Crystal record: Ga5Al3Bi8 (Amm2)

This crystal was modelled from Ga5Al3Sb8 (Amm2; itself made from GaSb by substitution) by replacing Sb by Bi.

Method
Structure relaxed by r2SCAN in the program VASP. Relaxed separately: PBEsol (VASP) and the machine-learned potential PET-OMAD-S.

Computing times, on virtual CPUs of a shared Intel Xeon server
Method | k-points | One run
r2SCAN (VASP) | 8×3×3 | not given
r2SCAN (GPAW) | 8×3×3 | 18 min on 8 CPUs
PBEsol (VASP) | 8×3×3 | not given
TPSS (VASP) | 8×3×3 | not given
HSE06 (VASP) | 4×2×2 | not given
PET-OMAD-S | n/a | under 1 s on 1 CPU
One run is the wall time to compute the 16-atom cell from scratch, at fixed geometry with those k-points, plus any analysis of its bands, orbitals and charges, which differs between methods.

The density of states is a broadened average over interpolated bands, and can be 20% or more from the value at the Fermi level itself.

Structure
The crystal is orthorhombic (Amm2). Its primitive cell in POSCAR format:
Ga5Al3Bi8
1.0
4.4996 0 0
0 8.9901 6.3504
0 -8.9901 6.3504
Al Ga Bi
3 5 8
Direct
0 0.5002 0.2498
0 0.2498 0.5002
0.5 0.6256 0.6256
0 0.7501 0.9999
0.5 0.1244 0.1244
0.5 0.8752 0.3753
0 0.9999 0.7501
0.5 0.3753 0.8752
0.5 0.8747 0.1251
0 0.2495 0.2495
0.5 0.6251 0.3749
0 0.9995 0.5001
0.5 0.3749 0.6251
0 0.7505 0.7505
0.5 0.1251 0.8747
0 0.5001 0.9995

Properties
Property | r2SCAN | PBEsol | PET-OMAD-S
Formation energy (eV/atom) | −0.013 | 0.076 | 0.080
Volume per atom (Å³) | 32.11 | 31.83 | 31.83
Bulk modulus (GPa) | n/a | n/a | 40
Density of states within 0.4 eV of E_F (states/eV per atom) | 0.06 | 0.09 | n/a

It has no band gap in r2SCAN, and the states at the Fermi level are mainly Bi p.

Stability
At 0 K, PET-OMAD-S finds no imaginary vibration in a supercell of 64 atoms.